Relaxed structures: Ni2Cu3

Films of Ni2Cu3 with (001) faces were cut to different thicknesses. Each has the bulk's composition, and bare surfaces. Indices refer to the conventional cell of the ordered crystal (Immm). On the cubic axes of the simpler crystal in which Ni and Cu aren't told apart, (001) is of the type {110}. The in-plane lattice was held at the bulk's, and all atoms relaxed.

The (001) surface of Ni2Cu3 (Immm), 6.3 Å film, spin-polarized, relaxed in PBE (VASP):
5
Lattice="3.5828 0 0 0 2.5264 0 0 0 18.1209" pbc="T T F"
Ni 1.791 1.263 6.621
Cu 0 0 7.705
Cu 1.791 1.263 9.06
Cu 0 0 10.416
Ni 1.791 1.263 11.5

The (001) surface of Ni2Cu3 (Immm), 12.7 Å film, spin-polarized, relaxed in PBE (VASP):
10
Lattice="3.5828 0 0 0 2.5264 0 0 0 24.4578" pbc="T T F"
Ni 1.791 1.263 6.621
Cu 0 0 7.713
Cu 1.791 1.263 9.072
Cu 0 0 10.36
Ni 1.791 1.263 11.612
Ni 0 0 12.846
Cu 1.791 1.263 14.098
Cu 0 0 15.386
Cu 1.791 1.263 16.744
Ni 0 0 17.836

The (001) surface of Ni2Cu3 (Immm), 19.0 Å film, spin-polarized, relaxed in PBE (VASP):
15
Lattice="3.5828 0 0 0 2.5264 0 0 0 30.7946" pbc="T T F"
Ni 1.791 1.263 6.616
Cu 0 0 7.707
Cu 1.791 1.263 9.069
Cu 0 0 10.354
Ni 1.791 1.263 11.616
Ni 0 0 12.837
Cu 1.791 1.263 14.101
Cu 0 0 15.397
Cu 1.791 1.263 16.693
Ni 0 0 17.957
Ni 1.791 1.263 19.179
Cu 0 0 20.441
Cu 1.791 1.263 21.726
Cu 0 0 23.088
Ni 1.791 1.263 24.178
